Relaxed structures: Mn3Pd5

In Mn3Pd5, the spins of the Mn atoms were started parallel, alternating in sign from one plane of Mn to the next, or absent. The atoms, the lattice and the sizes of the moments relaxed in each state.

Mn3Pd5 (P4/mmm), spins ferromagnetic, relaxed in r2SCAN (VASP):
{"group": "P4/mmm", "cell": {"a": 2.962, "c": 13.727}, "sites": [["Mn", "1a", 0, 0, 0], ["Mn", "2h", 0.5, 0.5, 0.3757], ["Pd", "1b", 0, 0, 0.5], ["Pd", "2g", 0, 0, 0.2576], ["Pd", "2h", 0.5, 0.5, 0.1187]]}

Mn3Pd5 (P4/mmm), spins ferromagnetic, relaxed in PBEsol (VASP):
{"group": "P4/mmm", "cell": {"a": 2.871, "c": 13.988}, "sites": [["Mn", "1a", 0, 0, 0], ["Mn", "2h", 0.5, 0.5, 0.3758], ["Pd", "1b", 0, 0, 0.5], ["Pd", "2g", 0, 0, 0.2579], ["Pd", "2h", 0.5, 0.5, 0.1196]]}

Mn3Pd5 (started in P4/mmm), spins alternating (110) planes, relaxed in r2SCAN (VASP):
{"group": "Cmmm", "cell": {"a": 4.017, "b": 4.031, "c": 14.632}, "sites": [["Mn", "2a", 0, 0, 0], ["Mn", "4l", 0, 0.5, 0.3749], ["Pd", "2d", 0, 0, 0.5], ["Pd", "4k", 0, 0, 0.2562], ["Pd", "4l", 0, 0.5, 0.1203]]}

Mn3Pd5 (started in P4/mmm), spins alternating (110) planes, relaxed in PBEsol (VASP):
{"group": "Cmmm", "cell": {"a": 3.903, "b": 3.909, "c": 14.716}, "sites": [["Mn", "2a", 0, 0, 0], ["Mn", "4l", 0, 0.5, 0.3753], ["Pd", "2d", 0, 0, 0.5], ["Pd", "4k", 0, 0, 0.2563], ["Pd", "4l", 0, 0.5, 0.1202]]}

Mn3Pd5 (P4/mmm), no spin, relaxed in r2SCAN (VASP):
{"group": "P4/mmm", "cell": {"a": 2.651, "c": 15.134}, "sites": [["Mn", "1a", 0, 0, 0], ["Mn", "2h", 0.5, 0.5, 0.3759], ["Pd", "1b", 0, 0, 0.5], ["Pd", "2g", 0, 0, 0.2605], ["Pd", "2h", 0.5, 0.5, 0.1174]]}

Mn3Pd5 (P4/mmm), no spin, relaxed in PBEsol (VASP):
{"group": "P4/mmm", "cell": {"a": 2.636, "c": 14.958}, "sites": [["Mn", "1a", 0, 0, 0], ["Mn", "2h", 0.5, 0.5, 0.3757], ["Pd", "1b", 0, 0, 0.5], ["Pd", "2g", 0, 0, 0.2601], ["Pd", "2h", 0.5, 0.5, 0.1178]]}
